Relaxed structures: In4PAsSb2

One point defect at a time was put into In4PAsSb2: Sb vacancy; P interstitial; As interstitial. The perfect cell has 32 atoms. Its lattice was held, and the atoms relaxed.

In4PAsSb2 (I-42m), relaxed in PBEsol:
{"group": "I-42m", "cell": {"a": 6.244, "c": 12.53}, "sites": [["As", "2b", 0, 0, 0.5], ["In", "8i", 0.244, 0.244, 0.8857], ["P", "2a", 0, 0, 0], ["Sb", "4d", 0, 0.5, 0.25]]}

In4PAsSb2 (I-42m), relaxed in r2SCAN+D3(BJ)-ATM:
{"group": "I-42m", "cell": {"a": 6.25, "c": 12.537}, "sites": [["As", "2b", 0, 0, 0.5], ["In", "8i", 0.2443, 0.2443, 0.8855], ["P", "2a", 0, 0, 0], ["Sb", "4d", 0, 0.5, 0.25]]}

In4PAsSb2 (I-42m), relaxed in PBE0:
{"group": "I-42m", "cell": {"a": 6.263, "c": 12.52}, "sites": [["As", "2b", 0, 0, 0.5], ["In", "8i", 0.2441, 0.2441, 0.8851], ["P", "2a", 0, 0, 0], ["Sb", "4d", 0, 0.5, 0.25]]}

In4PAsSb2 (I-42m), relaxed in HSE06:
{"group": "I-42m", "cell": {"a": 6.27, "c": 12.527}, "sites": [["As", "2b", 0, 0, 0.5], ["In", "8i", 0.2441, 0.2441, 0.8851], ["P", "2a", 0, 0, 0], ["Sb", "4d", 0, 0.5, 0.25]]}

A neutral Sb vacancy in In4PAsSb2 (I-42m), 32-atom cell, spin-polarized, relaxed in r2SCAN:
{"group": "I-4", "cell": {"a": 8.879, "c": 25.176}, "sites": [["As", "8g", 0.2442, 0.7538, 0.6229], ["In", "8g", 0.0042, 0.778, 0.4396], ["In", "8g", 0.006, 0.7469, 0.9325], ["In", "8g", 0.0061, 0.2472, 0.6834], ["In", "8g", 0.0069, 0.2561, 0.1786], ["P", "8g", 0.2436, 0.2449, 0.6225], ["Sb", "2a", 0, 0, 0], ["Sb", "2c", 0, 0.5, 0.25], ["Sb", "2d", 0, 0.5, 0.75], ["Sb", "4e", 0, 0, 0.2457], ["Sb", "4f", 0, 0.5, 0.0017]]}

A neutral Sb vacancy in In4PAsSb2 (I-42m), 32-atom cell, spin-polarized, relaxed in PBEsol:
{"group": "I-4", "cell": {"a": 8.831, "c": 25.061}, "sites": [["As", "8g", 0.2438, 0.7536, 0.6226], ["In", "8g", 0.0041, 0.7815, 0.4401], ["In", "8g", 0.0062, 0.2465, 0.6835], ["In", "8g", 0.0064, 0.7461, 0.9327], ["In", "8g", 0.0076, 0.2571, 0.1779], ["P", "8g", 0.2426, 0.2446, 0.622], ["Sb", "2a", 0, 0, 0], ["Sb", "2c", 0, 0.5, 0.25], ["Sb", "2d", 0, 0.5, 0.75], ["Sb", "4e", 0, 0, 0.245], ["Sb", "4f", 0, 0.5, 0.0024]]}

A neutral Sb vacancy in In4PAsSb2 (I-42m), 32-atom cell, spin-polarized, relaxed in r2SCAN+D3(BJ)-ATM:
{"group": "I-4", "cell": {"a": 8.839, "c": 25.075}, "sites": [["As", "8g", 0.2437, 0.7546, 0.6226], ["In", "8g", 0.0041, 0.7811, 0.4405], ["In", "8g", 0.006, 0.2466, 0.6836], ["In", "8g", 0.006, 0.7463, 0.9325], ["In", "8g", 0.007, 0.257, 0.1781], ["P", "8g", 0.2428, 0.244, 0.6222], ["Sb", "2a", 0, 0, 0], ["Sb", "2c", 0, 0.5, 0.25], ["Sb", "2d", 0, 0.5, 0.75], ["Sb", "4e", 0, 0, 0.245], ["Sb", "4f", 0, 0.5, 0.0021]]}

A neutral Sb vacancy in In4PAsSb2 (I-42m), 32-atom cell, spin-polarized, relaxed in HSE06:
{"group": "I-4", "cell": {"a": 8.867, "c": 25.053}, "sites": [["As", "8g", 0.2449, 0.753, 0.6232], ["In", "8g", 0.0043, 0.7754, 0.4387], ["In", "8g", 0.0062, 0.7477, 0.9324], ["In", "8g", 0.0062, 0.2476, 0.6833], ["In", "8g", 0.007, 0.2552, 0.1792], ["P", "8g", 0.2443, 0.2456, 0.6227], ["Sb", "2a", 0, 0, 0], ["Sb", "2c", 0, 0.5, 0.25], ["Sb", "2d", 0, 0.5, 0.75], ["Sb", "4e", 0, 0, 0.2465], ["Sb", "4f", 0, 0.5, 0.0012]]}

A neutral P interstitial in In4PAsSb2 (I-42m), 32-atom cell, relaxed in r2SCAN:
33
Lattice="-6.2783 -6.2783 0 6.2783 -6.2783 0 0 6.2783 12.588" pbc="T T T"
As -3.038 -9.513 0.006
As 2.973 -9.478 0.089
P 5.449 -6.695 0.259
In -1.44 -4.599 1.422
In 1.442 -7.762 1.473
In 4.673 -4.725 1.625
In 1.984 -1.506 1.608
Sb 0.059 -2.931 3.097
Sb 0.003 -9.411 3.214
Sb 2.968 -6.228 3.225
Sb -2.895 -6.115 3.277
In -1.695 -1.558 4.814
In -4.635 -4.662 4.88
In 1.472 -4.583 4.886
In -1.568 -7.879 4.962
As -0.016 -0.001 6.193
P -3.148 -3.107 6.328
P 3.113 -3.134 6.303
As -0.004 -6.248 6.38
In 1.485 -1.646 7.667
In -1.448 1.711 7.657
In -1.658 -4.684 7.768
In -4.624 -1.523 7.794
Sb -2.878 0.009 9.316
Sb 2.846 0.111 9.322
Sb 0.016 -3.236 9.474
Sb -0.088 3.343 9.493
In 1.776 -4.765 11.006
In 4.204 -1.6 10.997
In -1.483 -1.575 11.152
In 1.413 1.662 11.166
P -5.226 -0.72 11.971
P -0.034 0.039 12.584

A neutral P interstitial in In4PAsSb2 (I-42m), 32-atom cell, relaxed in PBEsol:
33
Lattice="-6.2444 -6.2444 0 6.2444 -6.2444 0 0 6.2444 12.5305" pbc="T T T"
As 2.91 -9.451 0.107
P 5.47 -6.81 0.361
In -1.421 -4.545 1.402
In 1.421 -7.704 1.475
In 4.697 -4.732 1.571
In 2.019 -1.487 1.586
Sb 0.063 -2.87 3.062
Sb -0.006 -9.362 3.192
Sb 2.964 -6.178 3.193
Sb -2.856 -6.055 3.262
In 1.449 -4.543 4.843
In -1.696 -1.539 4.8
In -1.575 -7.851 4.942
In -4.622 -4.637 4.859
As -0.026 0.007 6.182
As -0.005 -6.217 6.334
P -3.133 -3.094 6.294
P 3.084 -3.126 6.274
In 1.479 -1.64 7.63
In -1.416 1.757 7.641
In -1.644 -4.657 7.721
In -4.582 -1.5 7.742
Sb -2.853 0.031 9.272
Sb 2.826 0.122 9.284
Sb 0.005 -3.21 9.434
Sb -0.072 3.39 9.491
In 1.722 -4.767 10.963
In 4.14 -1.589 10.986
In -1.487 -1.553 11.105
In 1.387 1.656 11.117
P -5.192 -0.807 11.842
As -3.008 -3.235 12.524
P -0.043 0.044 12.527

A neutral P interstitial in In4PAsSb2 (I-42m), 32-atom cell, relaxed in r2SCAN+D3(BJ)-ATM:
33
Lattice="-6.2498 -6.2498 0 6.2498 -6.2498 0 0 6.2498 12.5374" pbc="T T T"
As 3.231 -3.229 0.008
As 2.946 -9.44 0.091
P 5.432 -6.691 0.266
In -1.427 -4.562 1.41
In 1.432 -7.721 1.468
In 4.67 -4.715 1.614
In 1.999 -1.488 1.603
Sb 0.064 -2.898 3.077
Sb 0.006 -9.369 3.202
Sb 2.951 -6.192 3.209
Sb -2.863 -6.075 3.268
In -1.696 -1.551 4.792
In -1.561 -7.849 4.946
In -4.614 -4.645 4.861
In 1.455 -4.556 4.863
As -0.019 -0.005 6.165
P -3.134 -3.096 6.304
P 3.095 -3.124 6.278
As -0.002 -6.222 6.354
In 1.471 -1.646 7.636
In -1.431 1.713 7.624
In -1.653 -4.669 7.736
In -4.595 -1.512 7.764
Sb -2.854 0.014 9.278
Sb 2.816 0.116 9.282
Sb 0.012 -3.229 9.44
Sb -0.09 3.345 9.46
In 1.761 -4.755 10.964
In 4.165 -1.588 10.955
In -1.48 -1.571 11.11
In 1.399 1.664 11.123
P -5.194 -0.74 11.914
P -0.038 0.041 12.531

A neutral P interstitial in In4PAsSb2 (I-42m), 32-atom cell, relaxed in HSE06:
33
Lattice="-6.2697 -6.2697 0 6.2697 -6.2697 0 0 6.2697 12.5266" pbc="T T T"
As 2.96 -9.457 0.11
P 5.48 -6.74 0.312
In -1.468 -4.623 1.42
In 1.443 -7.728 1.478
In 4.69 -4.714 1.588
In 1.924 -1.544 1.576
Sb 0.046 -2.984 3.093
Sb -0.005 -9.376 3.195
Sb 3.004 -6.217 3.206
Sb -2.956 -6.128 3.234
In -1.671 -1.566 4.793
In -1.588 -7.853 4.921
In -4.633 -4.628 4.851
In 1.499 -4.594 4.868
As 0.001 0.006 6.165
As -0.012 -6.236 6.338
P -3.141 -3.094 6.3
P 3.116 -3.123 6.274
In 1.515 -1.618 7.641
In -1.463 1.685 7.617
In -1.637 -4.655 7.732
In -4.643 -1.532 7.76
Sb -2.934 0.037 9.273
Sb 2.907 0.103 9.305
Sb 0.012 -3.178 9.422
Sb -0.087 3.292 9.444
In 1.734 -4.72 10.975
In 4.238 -1.631 10.975
In -1.505 -1.529 11.084
In 1.44 1.646 11.109
P -5.215 -0.716 11.85
As -3.021 -3.219 12.522
P -0.031 0.049 12.52

A neutral As interstitial in In4PAsSb2 (I-42m), 32-atom cell, relaxed in r2SCAN:
33
Lattice="-6.2783 -6.2783 0 6.2783 -6.2783 0 0 6.2783 12.588" pbc="T T T"
As -3.128 -3.139 -0.001
P 0.002 -0.055 0.079
In 1.582 -7.689 1.334
In -1.51 -4.736 1.406
In 4.806 -4.707 1.467
In 1.569 -1.562 1.456
Sb 0.102 -9.295 3.031
Sb -3.086 -6.294 3.119
Sb 3.201 -6.283 3.144
Sb 0.072 -3.211 3.135
In -4.552 -4.578 4.723
In -1.523 -7.872 4.812
In -1.715 -1.857 4.765
In 1.658 -4.711 4.875
As -0.604 0.894 5.521
P 3.11 -3.037 6.236
As 0.035 -6.277 6.295
P -3.168 -3.236 6.346
As -0.613 -0.905 7.081
In -4.622 -1.567 7.715
In -1.526 -4.681 7.775
In -1.721 1.864 7.82
In 1.722 -1.709 7.864
Sb -3.076 0.008 9.442
Sb 3.187 0.016 9.462
Sb 0.069 3.212 9.454
Sb 0.101 -3.267 9.562
In -1.471 -1.568 11.12
In 1.569 1.563 11.13
In 4.764 -1.538 11.179
In 1.583 -4.872 11.258
P 0.006 0.054 12.511
As -3.102 -3.138 12.586

A neutral As interstitial in In4PAsSb2 (I-42m), 32-atom cell, relaxed in PBEsol:
33
Lattice="-6.2444 -6.2444 0 6.2444 -6.2444 0 0 6.2444 12.5305" pbc="T T T"
As -3.084 -9.366 -0.001
As -3.119 -3.122 0
P -0.005 -0.046 0.068
In 1.58 -7.64 1.339
In -1.518 -4.717 1.403
In 1.557 -1.544 1.441
In 4.793 -4.668 1.462
Sb 0.135 -9.267 3.039
Sb -3.081 -6.264 3.121
Sb 3.217 -6.255 3.14
Sb 0.1 -3.224 3.104
In -1.689 -1.897 4.728
In -1.502 -7.841 4.776
In -4.559 -4.612 4.773
In 1.672 -4.701 4.863
As -0.709 0.896 5.451
P 3.1 -3.011 6.199
As 0.031 -6.244 6.265
P -3.145 -3.231 6.329
As -0.711 -0.901 7.084
In -4.574 -1.542 7.668
In -1.503 -4.646 7.754
In 1.685 -1.635 7.757
In -1.692 1.898 7.802
Sb -3.027 0.011 9.391
Sb 3.162 0.02 9.407
Sb 0.098 3.224 9.426
Sb 0.136 -3.224 9.492
In -1.45 -1.576 11.068
In 4.725 -1.526 11.126
In 1.557 1.544 11.089
In 1.58 -4.85 11.193
P -0.004 0.046 12.463

A neutral As interstitial in In4PAsSb2 (I-42m), 32-atom cell, relaxed in r2SCAN+D3(BJ)-ATM:
33
Lattice="-6.2498 -6.2498 0 6.2498 -6.2498 0 0 6.2498 12.5374" pbc="T T T"
P -0.012 -0.058 0.085
In 1.573 -7.658 1.333
In -1.5 -4.705 1.395
In 1.564 -1.556 1.444
In 4.779 -4.676 1.46
Sb 0.117 -9.271 3.03
Sb -3.057 -6.273 3.094
Sb 3.183 -6.246 3.129
Sb 0.083 -3.196 3.12
In -4.522 -4.592 4.713
In -1.694 -1.837 4.733
In -1.5 -7.835 4.787
In 1.654 -4.688 4.862
As -0.594 0.862 5.528
P 3.095 -3.006 6.196
As 0.034 -6.241 6.273
P -3.151 -3.212 6.312
As -0.649 -0.933 7.093
In -1.519 -4.647 7.742
In -4.597 -1.553 7.683
In 1.704 -1.705 7.818
In -1.729 1.875 7.786
Sb -3.062 0.017 9.407
Sb 3.16 0.022 9.407
Sb 0.066 3.203 9.413
Sb 0.111 -3.262 9.533
In -1.458 -1.559 11.069
In 4.731 -1.524 11.124
In 1.559 1.557 11.082
In 1.576 -4.863 11.231
As -3.087 -3.12 12.526
P 0.008 0.054 12.463
As -3.116 3.13 12.534

A neutral As interstitial in In4PAsSb2 (I-42m), 32-atom cell, relaxed in HSE06:
33
Lattice="-6.2697 -6.2697 0 6.2697 -6.2697 0 0 6.2697 12.5266" pbc="T T T"
As -3.096 -9.404 -0.001
As -3.118 -3.134 0
P 0.007 -0.044 0.078
In 1.579 -7.681 1.339
In -1.502 -4.734 1.401
In 4.796 -4.704 1.476
In 1.572 -1.554 1.452
Sb 0.107 -9.29 3.023
Sb -3.085 -6.275 3.11
Sb 3.211 -6.299 3.147
Sb 0.087 -3.217 3.108
In -4.578 -4.595 4.729
In -1.52 -7.863 4.782
In 1.672 -4.701 4.848
In -1.698 -1.897 4.753
As -0.654 0.915 5.491
P 3.098 -3.011 6.205
As 0.042 -6.269 6.264
P -3.173 -3.258 6.319
As -0.653 -0.919 7.037
In -1.523 -4.676 7.745
In -4.597 -1.569 7.679
In 1.693 -1.674 7.797
In -1.703 1.893 7.774
Sb -3.062 0.03 9.384
Sb 3.184 0.005 9.419
Sb 0.085 3.215 9.415
Sb 0.107 -3.249 9.502
In -1.472 -1.566 11.049
In 4.769 -1.536 11.125
In 1.571 1.555 11.074
In 1.577 -4.856 11.19
P 0.008 0.044 12.449
